Relaxed structures: WVS2Se2

In WVS2Se2, one Se atom in 8 was replaced by P, Sb or Bi. All runs used one cell of 24 atoms, in which the atoms and the lattice relaxed.

P substituting for Se in WVS2Se2 (P-6m2), 1 in 8, spin-polarized, relaxed in PBE+D3(BJ) (VASP):
{"group": "P3m1", "cell": {"a": 6.39, "c": 12.238}, "sites": [["P", "1a", 0, 0, 0.6243], ["S", "1c", "2/3", "1/3", 0.1257], ["S", "1c", "2/3", "1/3", 0.8711], ["S", "3d", 0.1659, 0.3319, 0.8708], ["S", "3d", 0.167, 0.3339, 0.1259], ["Se", "1a", 0, 0, 0.3657], ["Se", "3d", 0.5, 0, 0.6348], ["Se", "3d", 0.5001, 0.0003, 0.3705], ["V", "1c", "2/3", "1/3", 0.5034], ["V", "3d", 0.1625, 0.3249, 0.5035], ["W", "1a", 0, 0, 0.9989], ["W", "3d", 0.0002, 0.5001, 0.9982]]}

Sb substituting for Se in WVS2Se2 (P-6m2), 1 in 8, spin-polarized, relaxed in PBE+D3(BJ) (VASP):
{"group": "P3m1", "cell": {"a": 6.36, "c": 12.6}, "sites": [["S", "1c", "2/3", "1/3", 0.128], ["S", "1c", "2/3", "1/3", 0.8788], ["S", "3d", 0.1665, 0.3331, 0.128], ["S", "3d", 0.1672, 0.3344, 0.8794], ["Sb", "1a", 0, 0, 0.6576], ["Se", "1a", 0, 0, 0.3623], ["Se", "3d", 0.0013, 0.5006, 0.3645], ["Se", "3d", 0.5014, 0.0029, 0.625], ["V", "1c", "2/3", "1/3", 0.496], ["V", "3d", 0.1647, 0.3293, 0.4905], ["W", "1a", 0, 0, 0.0034], ["W", "3d", 0.5002, 0.0004, 0.0038]]}

Bi substituting for Se in WVS2Se2 (P-6m2), 1 in 8, spin-polarized, relaxed in PBE+D3(BJ) (VASP):
{"group": "P3m1", "cell": {"a": 6.35, "c": 12.709}, "sites": [["Bi", "1a", 0, 0, 0.6639], ["S", "1c", "2/3", "1/3", 0.1297], ["S", "1c", "2/3", "1/3", 0.8819], ["S", "3d", 0.1665, 0.3331, 0.1295], ["S", "3d", 0.1674, 0.3349, 0.8829], ["Se", "1a", 0, 0, 0.3596], ["Se", "3d", 0.0021, 0.5011, 0.3622], ["Se", "3d", 0.5018, 0.0037, 0.6212], ["V", "1c", "2/3", "1/3", 0.4923], ["V", "3d", 0.1645, 0.3289, 0.4867], ["W", "1a", 0, 0, 0.0059], ["W", "3d", 0.5004, 0.0007, 0.0063]]}
